Crystal record: Hf2TiWNi2Si6 (Cm)

Hf2TiWNi2Si6 was derived from HfTiNiSi3 (Amm2; itself made from TiSi2 by substitution) by replacing 50% of the Ti by W in an ordered pattern.

How was it computed?
We optimised the atoms and lattice with plane-wave r2SCAN in VASP, keeping the symmetry. For comparison we relaxed it with PBEsol (VASP) and the machine-learned potential PET-OMat-S.

Computing times, on virtual CPUs of a shared Intel Xeon server
Method | k-points | One run
r2SCAN (VASP) | 6×6×5 | not given
r2SCAN (GPAW) | 6×6×5 | 7.3 min on 8 CPUs
PBEsol (VASP) | 6×6×5 | not given
OFR2 (VASP) | 6×6×5 | not given
PET-OMat-S | n/a | under 1 s on 1 CPU
One run is the wall time to compute the 12-atom cell from scratch, at fixed geometry with those k-points, plus any analysis of its bands, orbitals and charges, which differs between methods.

The properties listed below are for a state with no moment on Ni. The density of states is a broadened average over interpolated bands, and can be 20% or more from the value at the Fermi level itself.

What does the calculation predict?
Property | r2SCAN | PBEsol | PET-OMat-S
Formation energy (eV/atom) | −0.427 | −0.520 | −0.445
Volume per atom (Å³) | 14.77 | 14.54 | 15.00
Bulk modulus (GPa) | n/a | n/a | 142
Density of states within 0.4 eV of E_F (states/eV per atom) | 0.52 | 0.55 | n/a

It has no band gap in r2SCAN.

What is known of its stability?
At 0 K, PET-OMat-S finds no imaginary vibration in a supercell of 48 atoms. Its r2SCAN energy of mixing from HfTiNiSi3 and HfWNiSi3 in the Amm2 structure is −9 meV/atom.

Where are the atoms?
The crystal is monoclinic (Cm). Its primitive cell in POSCAR format:
Hf2TiWNi2Si6
1.0
3.6233 3.686 0.0015
-3.6233 3.686 0.0015
0 -1.8403 6.6342
Si W Ti Ni Hf
6 1 1 2 2
Direct
0.4779 0.9779 0.924
0.9836 0.4836 0.9233
0.1181 0.6181 0.477
0.6203 0.1203 0.4758
0.1178 0.1192 0.4705
0.6192 0.6178 0.4705
0.3 0.8 0.2017
0.797 0.297 0.1882
0.7832 0.783 0.134
0.283 0.2832 0.134
0.9508 0.949 0.8005
0.449 0.4508 0.8005